Crystal record: HfVSi4C6 (Cm)

This crystal was built from ZrSi2C3 (Imm2; itself made from SiC by substitution) by replacing 50% of the Zr by Hf in an ordered pattern, then replacing Zr by V.

How was it computed?
The geometry is from r2SCAN (VASP, 520 eV cutoff) under symmetry constraints. Values from PBEsol (VASP) and the machine-learned potential MACE-MPA-0 follow a separate relaxation.

Computing times, on virtual CPUs of a shared Intel Xeon server
Method | k-points | One run
r2SCAN (VASP) | 6×6×6 | not given
PBEsol (VASP) | 6×6×6 | not given
MS2 (GPAW) | 6×6×6 | 10 min on 8 CPUs
HSE06 (VASP) | 6×6×6 | not given
MACE-MPA-0 | n/a | under 1 s on 1 CPU
One run is the wall time to compute the 12-atom cell from scratch, at fixed geometry with those k-points, plus any analysis of its bands, orbitals and charges, which differs between methods. HSE06 (VASP) takes its exact exchange from every second k-point along each axis.

r2SCAN tends to overstate a metal's moments. The formation energy's elemental references include diamond-cubic C. Optical values are for the mean permittivity over polarisations, from direct transitions, broadened by 0.1 eV or more, and lack excitons, local fields and phonons. They have a k-mesh of their own (8×8×8), which can leave them a few per cent off. Free electrons have Gaussian fillings of 0.2 eV here, and an assumed damping of 0.1 eV. In tests on transparent crystals, the index at 589 nm was typically 11% too high in PBEsol and 6% too high in r2SCAN. In tests on known metals, the reflectance of orange or red light was typically 5 points off, but up to 30 in coloured ones such as copper and gold. In tests on known crystals, the index and extinction at 193 nm were typically 0.1 off, and at times 0.6. The spins were started parallel, and another order may lie lower.

What does the calculation predict?
Property | r2SCAN | PBEsol | MACE-MPA-0
Formation energy (eV/atom) | −0.142 | −0.003 | −0.025
Spin moment per atom (μB) | 0.08 | 0.07 | n/a
Volume per atom (Å³) | 11.48 | 11.38 | 11.58
Reflectance at 589 nm (%) | 31.7 | 35.9 | n/a
Refractive index at 589 nm | 3.55 | 3.86 | n/a
Extinction coefficient at 193 nm | 1.66 | 1.79 | n/a

It has no band gap in r2SCAN, and the states at the Fermi level are mainly V d.

What is known of its stability?
At 0 K, MACE-MPA-0 finds no imaginary vibration in a supercell of 24 atoms.

Where are the atoms?
The crystal is monoclinic, Cm (No. 8), with a = 5.546 Å, b = 9.611 Å, c = 5.527 Å, β = 110.7°. Its sites are C 2a (0.036, 0, 0.998), 2a (0.504, 0, 0.466), 4b (0.486, 0.184, 0.009), 4b (0.494, 0.327, 0.507); Si 4b (0.125, 0.168, 0.877), 4b (0.123, 0.328, 0.373); Hf 2a (0.624, 0, 0.879); V 2a (0.128, 0, 0.375).